Relaxed structures: FeCoNi3

In FeCoNi3, every Co atom was replaced by Mn, Cu or Pt. Each began in the structure of FeCoNi3, and the atoms and the lattice relaxed within its symmetry.

FeCoNi3 (Imm2), spin-polarized, relaxed in r2SCAN:
{"group": "Imm2", "cell": {"a": 2.467, "b": 3.537, "c": 12.394}, "sites": [["Co", "2a", 0, 0, 0.2012], ["Fe", "2a", 0, 0, 0], ["Ni", "2a", 0, 0, 0.3991], ["Ni", "2a", 0, 0, 0.6017], ["Ni", "2a", 0, 0, 0.798]]}

FeMnNi3 (Imm2), spin-polarized, relaxed in r2SCAN (doubtful):
{"group": "Imm2", "cell": {"a": 2.657, "b": 3.296, "c": 13.13}, "sites": [["Fe", "2a", 0, 0, 0.9946], ["Mn", "2a", 0, 0, 0.2033], ["Ni", "2a", 0, 0, 0.403], ["Ni", "2a", 0, 0, 0.596], ["Ni", "2a", 0, 0, 0.8031]]}

FeCuNi3 (Imm2), spin-polarized, relaxed in r2SCAN:
{"group": "Imm2", "cell": {"a": 2.505, "b": 3.471, "c": 12.597}, "sites": [["Cu", "2a", 0, 0, 0.2018], ["Fe", "2a", 0, 0, 0.999], ["Ni", "2a", 0, 0, 0.3996], ["Ni", "2a", 0, 0, 0.5997], ["Ni", "2a", 0, 0, 0.7999]]}

FePtNi3 (Imm2), spin-polarized, relaxed in r2SCAN:
{"group": "Imm2", "cell": {"a": 2.614, "b": 3.515, "c": 12.955}, "sites": [["Fe", "2a", 0, 0, 0.9968], ["Ni", "2a", 0, 0, 0.402], ["Ni", "2a", 0, 0, 0.5919], ["Ni", "2a", 0, 0, 0.8075], ["Pt", "2a", 0, 0, 0.2018]]}

FePtNi3 (Imm2), held on the lattice of FeCoNi3, spin-polarized, relaxed in PBEsol:
{"group": "Imm2", "cell": {"a": 2.448, "b": 3.51, "c": 12.272}, "sites": [["Fe", "2a", 0, 0, 0.9961], ["Ni", "2a", 0, 0, 0.4035], ["Ni", "2a", 0, 0, 0.5927], ["Ni", "2a", 0, 0, 0.807], ["Pt", "2a", 0, 0, 0.2007]]}

FePtNi3 (Imm2), held on the lattice of FeCoNi3, spin-polarized, relaxed in r2SCAN:
{"group": "Imm2", "cell": {"a": 2.467, "b": 3.537, "c": 12.394}, "sites": [["Fe", "2a", 0, 0, 0.9961], ["Ni", "2a", 0, 0, 0.4026], ["Ni", "2a", 0, 0, 0.593], ["Ni", "2a", 0, 0, 0.807], ["Pt", "2a", 0, 0, 0.2013]]}
